Computed properties of Li3AgI4 (I-42m)

The starting structure is a calculated one from the Alexandria database (agm003560423).

Our DFT code relaxed the cell in r2SCAN, with our DFT code's soft PAW datasets, plane waves to 500 eV, Gaussian smearing of 0.02 eV. That geometry also served for the hybrid HSE06 (Quantum ESPRESSO). A copy was also relaxed with PBEsol (our DFT code).

Computing times, on virtual CPUs of a shared Intel Xeon server
Method | k-points | One run
r2SCAN (our DFT code) | 6×6×6 | 2.9 min on 1 CPU
PBEsol (our DFT code) | 6×6×6 | 95 s on 1 CPU
r2SCAN+SOC (our DFT code) | 6×6×6 | 2.8 min on 6 CPUs
LMBJ (VASP) | 6×6×6 | not given
HSE06 (Quantum ESPRESSO) | 3×3×3 | not given
DD-r2SCANH (VASP) | 3×3×3 | not given
HSE06+BSE (VASP) | 5×5×5 | not given
One run is the wall time to compute the 8-atom cell from scratch, at fixed geometry with those k-points, plus any analysis of its bands, orbitals and charges, which differs between methods. One run of DD-r2SCANH (VASP) leaves out the run for its permittivity. The time of a method with +BSE in its name includes its semilocal bands and screening, but not the run whose gap it borrows.

Spin-orbit coupling is left out of the properties listed below, though the crystal holds I. The formation energy's elemental references include the I2 molecule.

{"space_group": "I-42m (No. 121)", "abc_angstrom": [6.449, 6.449, 12.886], "angles": [90, 90, 90], "sites": [["Li", "2a", 0, 0, 0], ["Li", "4d", 0, 0.5, 0.25], ["Ag", "2b", 0, 0, 0.5], ["I", "8i", 0.2558, 0.2558, 0.3724]]}

Li has 4 I at 2.77 Å; Ag has 4 I at 2.85 Å.

At 0 K, r2SCAN finds no imaginary vibration at the zone centre.

Property | r2SCAN | HSE06 | PBEsol
Band gap (eV) | 3.83 | 4.47 | 3.22
Formation energy (eV/atom) | −1.239 | n/a | −1.115
Volume per atom (Å³) | 33.50 | n/a | 32.11
Mean static permittivity | 5.2 | n/a | 5.4
Bulk modulus (GPa) | n/a | n/a | 18
Harmonic-mean electron mass (m_e) | 0.347 | n/a | 0.312

In r2SCAN the gap is direct; the valence edge is mainly I p and Ag d. LMBJ in the program VASP disagrees on the harmonic-mean electron mass, giving 0.445 m_e. The hybrid DD-r2SCANH in the program VASP disagrees on the band gap, giving 5.64 eV. Excitons were added by the Bethe-Salpeter equation (HSE06+BSE, in VASP), on PBEsol bands moved rigidly to the gap of HSE06. The equation's k-mesh and limited bands can put its refractive index 5% off, or 10% near the absorption edge. HSE06's gap is often 1 to 3 eV too narrow in a wide-gap crystal, and about 1 eV in a thin film, which puts the excitons too low by as much, and an index up to 15% too high. In HSE06+BSE, the mean refractive index at 589 nm is 2.10.